Computed properties of Zr2WAl2 (P4/mbm)

Zr2WAl2 was derived from Ti2WSi2 (P4/mbm) by replacing Ti by Zr, then replacing Si by Al.

Structure relaxed by r2SCAN in our DFT code. Relaxed separately: the hybrid HSE06 (our DFT code) and PBEsol (VASP).

Computing times, on virtual CPUs of a shared AMD EPYC server
Method | k-points | One run
r2SCAN (our DFT code) | 5×5×8 | 38 s on 1 CPU
r2SCAN (VASP) | 5×5×8 | not given
PBEsol (VASP) | 5×5×8 | not given
r2SCAN+SOC (our DFT code) | 5×5×8 | 48 s on 2 CPUs
HSE06 (our DFT code) | 5×5×8 | 41 s on 6 CPUs
HSE12s (our DFT code) | 5×5×8 | 43 s on 6 CPUs
RPA@r2SCAN (VASP) | n/a | not given
One run is the wall time to compute the 10-atom cell from scratch, at fixed geometry with those k-points, plus any analysis of its bands, orbitals and charges, which differs between methods. The RPA's time for a cell covers about twenty starts of its program, on the primitive cell and several k-meshes, which count as one run.

HSE06 tends to make a metal's bands too wide and its moments too large, so a GGA is often nearer to measurement. The density of states is a broadened average over interpolated bands, and can be 20% or more from the value at the Fermi level itself.

The crystal is tetragonal (P4/mbm). Its primitive cell in JSON:
{"lattice_angstrom": [[7.022, 0.0, 0.0], [0.0, 7.022, 0.0], [0.0, 0.0, 3.7551]], "species": ["Al", "Al", "Al", "Al", "Zr", "Zr", "Zr", "Zr", "W", "W"], "fractional": [[0.3721, 0.8721, 0.5], [0.6279, 0.1279, 0.5], [0.1279, 0.3721, 0.5], [0.8721, 0.6279, 0.5], [0.1767, 0.6767, 0.0], [0.8233, 0.3233, 0.0], [0.3233, 0.1767, 0.0], [0.6767, 0.8233, 0.0], [0.0, 0.0, 0.5], [0.5, 0.5, 0.5]]}

Formation energy (eV/atom): r2SCAN gives −0.260, HSE06 gives −0.263, PBEsol gives −0.217
Volume per atom (Å³): r2SCAN gives 18.52, HSE06 gives 18.38, PBEsol gives 18.14
Bulk modulus (GPa): HSE06 gives 147
Density of states at E_F (states/eV per atom): r2SCAN gives 0.57, HSE06 gives 0.45, PBEsol gives 0.64
Shear modulus (GPa): HSE06 gives 89
Debye temperature from elasticity (K): HSE06 gives 428

It has no band gap in r2SCAN, and the states at the Fermi level are mainly Zr d and W d. It has none in HSE06 or HSE12s either.

At 0 K, HSE06 finds no imaginary vibration at the zone centre. The RPA's numerical error is about 5 meV per atom in a crystal with a clear gap and 15 in one without, or at times three times that, so it doesn't resolve smaller differences. In RPA@r2SCAN (VASP), at the r2SCAN geometry, this crystal's formation energy from the elements is −0.228 eV/atom.